Crystal record: Sc5Bi4Te (Immm)

This crystal was derived from Sc5As4Se (Immm) by replacing As by Bi, then replacing Se by Te.

We optimised the atoms and lattice with plane-wave r2SCAN in VASP, keeping the symmetry. For comparison we relaxed it with PBEsol (VASP), the machine-learned potential PET-MAD-S 1.6 and GAM (VASP).

Computing times, on virtual CPUs of a shared Intel Xeon server
Method | k-points | One run
r2SCAN (VASP) | 8×8×8 | 5 min on 16 CPUs
PBEsol (VASP) | 8×8×8 | 4.4 min on 8 CPUs
GAM (VASP) | 8×8×8 | 2.8 min on 16 CPUs
PET-MAD-S 1.6 | n/a | under 1 s on 1 CPU
One run is the wall time to compute the 10-atom cell from scratch, at fixed geometry with those k-points, plus any analysis of its bands, orbitals and charges, which differs between methods.

GAM is a nonseparable gradient functional of the Minnesota family, made for molecules, including those with transition metals. The density of states is a broadened average over interpolated bands, and can be 20% or more from the value at the Fermi level itself.

The crystal is orthorhombic, Immm (No. 71), with a = 4.237 Å, b = 5.988 Å, c = 21.187 Å. Its sites are Sc 2a (0, 0, 0), 4i (0, 0, 0.1999), 4i (0, 0, 0.3987); Bi 4j (1/2, 0, 0.0995), 4j (0, 1/2, 0.1997); Te 2d (0, 1/2, 0).

Formation energy (eV/atom): r2SCAN gives −0.958, PBEsol gives −0.831, PET-MAD-S 1.6 gives −0.971, GAM gives −0.225
Volume per atom (Å³): r2SCAN gives 26.88, PBEsol gives 25.87, PET-MAD-S 1.6 gives 27.01, GAM gives 27.91
Bulk modulus (GPa): PET-MAD-S 1.6 gives 58
Density of states at E_F (states/eV per atom): r2SCAN gives 0.30, PBEsol gives 0.31, GAM gives 0.35

It has no band gap in r2SCAN, and the states at the Fermi level are mainly Sc d.

At 0 K, PET-MAD-S 1.6 finds no imaginary vibration in a supercell of 80 atoms.